Relaxed structures: CsCl

In CsCl, one Cl atom in 16 was replaced by S, Se or Te. All runs used one cell of 32 atoms, in which the atoms and the lattice relaxed.

S substituting for Cl in CsCl (Fm-3m), 1 in 16, spin-polarized, relaxed in PBEsol (GPAW):
{"group": "Im-3m", "cell": {"a": 13.785}, "sites": [["Cl", "6b", 0, 0, 0.5], ["Cl", "24h", 0, 0.2503, 0.2503], ["Cs", "8c", 0.25, 0.25, 0.25], ["Cs", "12d", 0, 0.25, 0.5], ["Cs", "12e", 0, 0, 0.252], ["S", "2a", 0, 0, 0]]}

Se substituting for Cl in CsCl (Fm-3m), 1 in 16, spin-polarized, relaxed in PBEsol (GPAW):
{"group": "Im-3m", "cell": {"a": 13.818}, "sites": [["Cl", "6b", 0, 0, 0.5], ["Cl", "24h", 0, 0.2507, 0.2507], ["Cs", "8c", 0.25, 0.25, 0.25], ["Cs", "12d", 0, 0.25, 0.5], ["Cs", "12e", 0, 0, 0.2557], ["Se", "2a", 0, 0, 0]]}

Te substituting for Cl in CsCl (Fm-3m), 1 in 16, spin-polarized, relaxed in PBEsol (GPAW):
{"group": "Im-3m", "cell": {"a": 13.882}, "sites": [["Cl", "6b", 0, 0, 0.5], ["Cl", "24h", 0, 0.2514, 0.2514], ["Cs", "8c", 0.25, 0.25, 0.25], ["Cs", "12d", 0, 0.25, 0.5], ["Cs", "12e", 0, 0, 0.262], ["Te", "2a", 0, 0, 0]]}
